Relaxed structures: Rb3KZn2Pb2

In Rb3KZn2Pb2, a fraction x of the Pb atoms was replaced by Sn. Every composition used one cell of 8 atoms with 2 of these sites, and the atoms and the lattice relaxed.

Rb3KZn2Pb2 (Pm), relaxed in HSE06 (VASP):
{"group": "Pm", "cell": {"a": 7.011, "b": 6.728, "c": 7.226, "beta": 107.37}, "sites": [["K", "1b", 0.284, 0.5, 0.3093], ["Pb", "1a", 0.2228, 0, 0.5662], ["Pb", "1b", 0.7054, 0.5, 0.0737], ["Rb", "1a", 0.6469, 0, 0.3284], ["Rb", "1a", 0.9937, 0, 0.9966], ["Rb", "1b", 0.9437, 0.5, 0.6456], ["Zn", "2c", 0.4693, 0.2494, 0.8161]]}

Rb3KZn2SnPb (Pm), relaxed in PBEsol (VASP):
{"group": "Pm", "cell": {"a": 6.84, "b": 6.542, "c": 7.06, "beta": 107.49}, "sites": [["K", "1b", 0.2853, 0.5, 0.3158], ["Pb", "1b", 0.7052, 0.5, 0.0743], ["Rb", "1a", 0.6464, 0, 0.3285], ["Rb", "1a", 0.9955, 0, 0.9958], ["Rb", "1b", 0.9477, 0.5, 0.648], ["Sn", "1a", 0.2213, 0, 0.5644], ["Zn", "2c", 0.4668, 0.2457, 0.8126]]}

Rb3KZn2SnPb (Pm), relaxed in r2SCAN (VASP):
{"group": "Pm", "cell": {"a": 6.897, "b": 6.651, "c": 7.141, "beta": 107.67}, "sites": [["K", "1b", 0.2828, 0.5, 0.3179], ["Pb", "1b", 0.6995, 0.5, 0.0711], ["Rb", "1a", 0.649, 0, 0.3261], ["Rb", "1a", 0.9952, 0, 0.9964], ["Rb", "1b", 0.9473, 0.5, 0.6476], ["Sn", "1a", 0.2275, 0, 0.5676], ["Zn", "2c", 0.4669, 0.246, 0.8126]]}

Rb3KZn2Sn2 (Pm), relaxed in PBEsol (VASP):
{"group": "Pm", "cell": {"a": 6.806, "b": 6.504, "c": 7.028, "beta": 107.44}, "sites": [["K", "1b", 0.2832, 0.5, 0.3115], ["Rb", "1a", 0.6482, 0, 0.3275], ["Rb", "1a", 0.9932, 0, 0.9966], ["Rb", "1b", 0.9437, 0.5, 0.6448], ["Sn", "1a", 0.2258, 0, 0.5684], ["Sn", "1b", 0.7028, 0.5, 0.0708], ["Zn", "2c", 0.4691, 0.2493, 0.8162]]}
